Relaxed structures: SnSi3

One point defect at a time was put into SnSi3: Si vacancy (next to 2 Si and 2 Sn); Si vacancy (next to 4 Si); Sn interstitial. The perfect cell has 32 atoms. Its lattice was held, and the atoms relaxed.

SnSi3 (P-4m2), relaxed in LDA (CP2K):
{"group": "P-4m2", "cell": {"a": 3.987, "c": 5.664}, "sites": [["Si", "1d", 0, 0, 0.5], ["Si", "2g", 0, 0.5, 0.7269], ["Sn", "1b", 0.5, 0.5, 0]]}

A neutral Si vacancy (next to 2 Si and 2 Sn) in SnSi3 (P-4m2), 32-atom cell, relaxed in r2SCAN (VASP):
31
Lattice="8.0647 0 5.7534 0 8.0647 5.7534 -8.0647 0 5.7534" pbc="T T T"
Si 3.989 0.051 2.999
Si -3.641 2.015 4.099
Sn -0.748 2.015 4.224
Si 3.804 2.015 4.345
Sn -5.748 2.015 5.803
Sn 6 2.015 5.806
Sn -2.086 5.628 5.816
Sn 1.959 6.043 5.77
Sn 1.664 2.015 5.868
Si -2.085 7.85 7.242
Si -6.043 4.031 7.38
Si 1.908 4.037 7.407
Si 2.022 8.063 7.38
Si -2.075 0.609 7.486
Si -2.075 3.42 7.486
Si -0.099 7.948 8.546
Si 4.009 4.044 8.59
Si -0.073 0.074 8.756
Si -4.076 3.978 8.752
Si -0.073 3.956 8.756
Si -0.103 6.048 9.959
Si 4.009 6.003 9.952
Si -4.056 6.091 9.952
Si 0.127 2.015 10.104
Sn 1.959 6.051 11.524
Sn -2.086 6.466 11.569
Si -2.085 4.244 12.996
Si 1.908 8.057 13.161
Si -0.099 4.146 14.299
Si 4.009 8.05 14.344
Si -0.103 6.046 15.713

A neutral Si vacancy (next to 2 Si and 2 Sn) in SnSi3 (P-4m2), 32-atom cell, relaxed in PBEsol (VASP):
31
Lattice="8.051 0 5.7355 0 8.051 5.7355 -8.051 0 5.7355" pbc="T T T"
Si 3.993 0.052 2.987
Si -3.622 2.011 4.095
Sn -0.774 2.011 4.227
Si 3.791 2.011 4.334
Sn 1.955 6.034 5.745
Sn -5.719 2.011 5.788
Sn 5.991 2.011 5.788
Sn -2.083 5.587 5.807
Sn 1.645 2.011 5.851
Si -2.08 7.826 7.215
Si -2.071 0.648 7.448
Si -2.071 3.375 7.448
Si -6.027 4.026 7.361
Si 1.9 4.035 7.387
Si 2.024 8.047 7.361
Si -0.097 7.942 8.521
Si 4.003 4.034 8.562
Si -0.083 0.076 8.726
Si -0.083 3.947 8.726
Si -4.058 3.97 8.723
Si -0.112 6.038 9.927
Si 4.01 5.992 9.919
Si -4.041 6.081 9.919
Si 0.138 2.011 10.077
Sn 1.955 6.04 11.481
Sn -2.083 6.486 11.543
Si -2.08 4.247 12.95
Si 1.9 8.039 13.122
Si -0.097 4.132 14.257
Si 4.003 8.04 14.297
Si -0.112 6.035 15.663

A neutral Si vacancy (next to 2 Si and 2 Sn) in SnSi3 (P-4m2), 32-atom cell, relaxed in LDA (CP2K):
31
Lattice="7.9733 0 5.6642 0 7.9733 5.6642 -7.9733 0 5.6642" pbc="T T T"
Si 2.002 -0.001 1.596
Si 3.951 0.048 2.95
Si -3.588 1.992 4.055
Sn -0.74 1.992 4.179
Si 3.759 1.992 4.284
Sn -5.678 1.992 5.717
Sn 5.932 1.992 5.716
Sn -2.063 5.557 5.727
Sn 1.935 5.976 5.679
Sn 1.64 1.992 5.778
Si -2.061 7.757 7.122
Si -2.052 0.618 7.346
Si -2.052 3.365 7.346
Si -5.972 3.984 7.26
Si 1.882 3.992 7.285
Si -0.097 7.873 8.419
Si 3.963 3.993 8.458
Si -0.081 0.07 8.617
Si -4.022 3.935 8.614
Si -0.081 3.913 8.617
Si 3.965 5.932 9.807
Si -4.008 6.025 9.807
Si -0.106 5.985 9.813
Si 0.13 1.992 9.954
Sn 1.935 5.981 11.344
Sn -2.063 6.4 11.391
Si -2.061 4.2 12.787
Si 1.882 7.965 12.949
Si -0.097 4.084 14.083
Si 3.963 7.964 14.122
Si -0.106 5.972 15.477

A neutral Si vacancy (next to 4 Si) in SnSi3 (P-4m2), 32-atom cell, relaxed in r2SCAN (VASP):
{"group": "I-42m", "cell": {"a": 11.405, "c": 11.507}, "sites": [["Si", "2b", 0, 0, 0.5], ["Si", "4c", 0, 0.5, 0], ["Si", "8i", 0.1168, 0.1168, 0.9165], ["Si", "8i", 0.123, 0.123, 0.3824], ["Si", "8i", 0.2473, 0.2473, 0.4995], ["Si", "16j", 0.1238, 0.3715, 0.6146], ["Sn", "16j", 0.0039, 0.2435, 0.7606]]}

A neutral Si vacancy (next to 4 Si) in SnSi3 (P-4m2), 32-atom cell, relaxed in PBEsol (VASP):
{"group": "I-42m", "cell": {"a": 11.386, "c": 11.471}, "sites": [["Si", "2b", 0, 0, 0.5], ["Si", "4c", 0, 0.5, 0], ["Si", "8i", 0.1093, 0.1093, 0.9264], ["Si", "8i", 0.1239, 0.1239, 0.3819], ["Si", "8i", 0.2497, 0.2497, 0.499], ["Si", "16j", 0.124, 0.3709, 0.6154], ["Sn", "16j", 0.0057, 0.2411, 0.7629]]}

A neutral Si vacancy (next to 4 Si) in SnSi3 (P-4m2), 32-atom cell, relaxed in LDA (CP2K):
{"group": "I-42m", "cell": {"a": 11.276, "c": 11.328}, "sites": [["Si", "2b", 0, 0, 0.5], ["Si", "4c", 0, 0.5, 0], ["Si", "8i", 0.1118, 0.1118, 0.9222], ["Si", "8i", 0.1236, 0.1236, 0.3811], ["Si", "8i", 0.2488, 0.2488, 0.499], ["Si", "16j", 0.1239, 0.371, 0.616], ["Sn", "16j", 0.0047, 0.2422, 0.7621]]}

A neutral Sn interstitial in SnSi3 (P-4m2), 32-atom cell, relaxed in r2SCAN (VASP):
33
Lattice="8.0647 0 5.7534 0 8.0647 5.7534 -8.0647 0 5.7534" pbc="T T T"
Si -2.041 0.037 1.49
Si 2.041 0.037 1.49
Si 0 0.303 2.664
Si 0 2.194 4.062
Sn -2.019 2.036 5.642
Sn 2.019 2.036 5.642
Si -1.976 4.029 7.22
Si 1.976 4.029 7.22
Si -2.021 0.095 7.323
Si 2.021 0.095 7.323
Si -5.865 4.017 7.415
Si 5.865 4.017 7.415
Si 0 3.918 8.466
Si -4.042 0.037 8.579
Si 4.042 0.037 8.579
Si 0 0.076 8.577
Si -3.869 4.032 8.612
Si 3.869 4.032 8.612
Sn 0 6.176 9.736
Si -4.024 2.031 9.856
Si 0 2.048 9.928
Si 4.024 2.031 9.856
Si -4.041 6.065 9.857
Si 4.041 6.065 9.857
Sn -6.079 6.071 11.425
Sn 6.079 6.071 11.425
Sn -2.069 2.066 11.469
Sn 2.069 2.066 11.469
Sn -2.174 6.119 11.605
Sn 2.174 6.119 11.605
Si 0 4.479 11.847
Si 0 4.211 14.25
Si 0 6.149 15.574

A neutral Sn interstitial in SnSi3 (P-4m2), 32-atom cell, relaxed in PBEsol (VASP):
33
Lattice="8.051 0 5.7355 0 8.051 5.7355 -8.051 0 5.7355" pbc="T T T"
Si -2.048 0.033 1.497
Si 2.048 0.033 1.497
Si 0 0.342 2.622
Si 0 2.182 4.061
Sn -2.017 2.044 5.637
Sn 2.017 2.044 5.637
Si -1.955 4.039 7.22
Si 1.955 4.039 7.22
Si -2.017 0.086 7.295
Si 2.017 0.086 7.295
Si -5.878 4.031 7.414
Si 5.878 4.031 7.414
Si 0 0.059 8.537
Si 0 3.941 8.506
Si -4.025 0.054 8.562
Si 4.025 0.054 8.562
Si -3.858 4.075 8.584
Si 3.858 4.075 8.584
Sn 0 6.237 9.741
Si -4.027 2.071 9.811
Si 4.027 2.071 9.811
Si -4.04 6.082 9.836
Si 4.04 6.082 9.836
Si 0 2.022 9.893
Sn -2.082 2.052 11.438
Sn 2.082 2.052 11.438
Sn -6.077 6.062 11.389
Sn 6.077 6.062 11.389
Sn -2.155 6.083 11.554
Sn 2.155 6.083 11.554
Si 0 4.178 11.65
Si 0 4.147 14.205
Si 0 6.118 15.508

A neutral Sn interstitial in SnSi3 (P-4m2), 32-atom cell, relaxed in LDA (CP2K):
33
Lattice="7.9733 0 5.6642 0 7.9733 5.6642 -7.9733 0 5.6642" pbc="T T T"
Si -2.025 0.037 1.468
Si 2.025 0.037 1.468
Si 0 0.312 2.602
Si 0 2.141 4.024
Sn -1.998 2.031 5.569
Sn 1.998 2.031 5.569
Si -1.942 4.007 7.118
Si 1.942 4.007 7.118
Si -1.999 0.089 7.193
Si 1.999 0.089 7.193
Si -5.818 3.999 7.309
Si 5.818 3.999 7.309
Si 0 0.053 8.427
Si 0 3.909 8.387
Si -3.988 0.055 8.454
Si 3.988 0.055 8.454
Si -3.823 4.036 8.48
Si 3.823 4.036 8.48
Sn 0 6.157 9.639
Si -3.99 2.05 9.7
Si 3.99 2.05 9.7
Si -4.003 6.025 9.723
Si 4.003 6.025 9.723
Si 0 2.004 9.765
Sn -6.015 6.01 11.247
Sn 6.015 6.01 11.247
Sn -2.061 2.03 11.29
Sn 2.061 2.03 11.29
Sn -2.129 6.037 11.402
Sn 2.129 6.037 11.402
Si 0 4.121 11.532
Si 0 4.095 14.044
Si 0 6.057 15.328
